Relaxed structures: Ba2ZnOsO6

In Ba2ZnOsO6, every Os atom was replaced by Mo, Te or Re. Each began in the structure of Ba2ZnOsO6, and the atoms and the lattice relaxed within its symmetry.

Ba2ZnOsO6 (Fm-3m), spin-polarized, relaxed in r2SCAN (VASP):
{"group": "Fm-3m", "cell": {"a": 8.105}, "sites": [["Ba", "8c", 0.25, 0.25, 0.25], ["O", "24e", 0, 0, 0.2395], ["Os", "4a", 0, 0, 0], ["Zn", "4b", 0, 0, 0.5]]}

Ba2ZnMoO6 (Fm-3m), relaxed in PBE (GPAW):
{"group": "Fm-3m", "cell": {"a": 8.191}, "sites": [["Ba", "8c", 0.25, 0.25, 0.25], ["Mo", "4a", 0, 0, 0], ["O", "24e", 0, 0, 0.2367], ["Zn", "4b", 0, 0, 0.5]]}

Ba2ZnTeO6 (Fm-3m), relaxed in PBE (GPAW):
{"group": "Fm-3m", "cell": {"a": 8.234}, "sites": [["Ba", "8c", 0.25, 0.25, 0.25], ["O", "24e", 0, 0, 0.2378], ["Te", "4a", 0, 0, 0], ["Zn", "4b", 0, 0, 0.5]]}

Ba2ZnReO6 (Fm-3m), spin-polarized, relaxed in PBE (GPAW):
{"group": "Fm-3m", "cell": {"a": 8.184}, "sites": [["Ba", "8c", 0.25, 0.25, 0.25], ["O", "24e", 0, 0, 0.237], ["Re", "4a", 0, 0, 0], ["Zn", "4b", 0, 0, 0.5]]}

Ba2ZnReO6 (Fm-3m), spin-polarized, relaxed in r2SCAN (VASP):
{"group": "Fm-3m", "cell": {"a": 8.116}, "sites": [["Ba", "8c", 0.25, 0.25, 0.25], ["O", "24e", 0, 0, 0.2386], ["Re", "4a", 0, 0, 0], ["Zn", "4b", 0, 0, 0.5]]}
